Orthorhombic Ga2CuSn from first principles

Ga2CuSn was built from In2CuSn (Pm; itself made from In by substitution) by replacing In by Ga.

Method
PBEsol: plane-wave DFT (VASP), gave the structure

Computing times, on virtual CPUs of a shared server
Method | k-points | One run
PBEsol (VASP) | 12×11×4 | not given
r2SCAN (GPAW) | 12×11×4 | 4.7 min on 2 CPUs
One run is the wall time to compute the 4-atom cell from scratch, at fixed geometry with those k-points, plus any analysis of its bands, orbitals and charges, which differs between methods.

A machine-learned potential finds that this structure, once disturbed, distorts and gains at least 43 meV per atom. The relaxed crystal lies within 0.1 Å of the higher symmetry P4mm. In a test of crystals so near a higher symmetry, about one in twenty had stopped over 1 meV per atom short of its minimum. The density of states is a broadened average over interpolated bands, and can be 20% or more from the value at the Fermi level itself. In a related crystal, the mean Fermi velocity still moved on a denser k-mesh. The Fermi velocity is from interpolated bands, which at times puts it 10 to 20% too low.

Properties
Property | PBEsol
Formation energy (eV/atom) | 0.043
Volume per atom (Å³) | 17.94
Density of states at E_F (states/eV per atom) | 0.31
Mean Fermi velocity (10⁵ m/s) | 9.0

It has no band gap in PBEsol. The machine-learned potential PET-MAD-S 1.6 has no result, as it relaxes the crystal to another structure.

Stability
In PBEsol it is unstable against its elements.

Structure
Orthorhombic, Pmm2 (No. 25), with a = 3.046 Å, b = 3.069 Å, c = 7.677 Å
Cu 1d (1/2, 1/2, 0.220)
Ga 1a (0, 0, 0.032), 1d (1/2, 1/2, 0.784)
Sn 1a (0, 0, 0.464)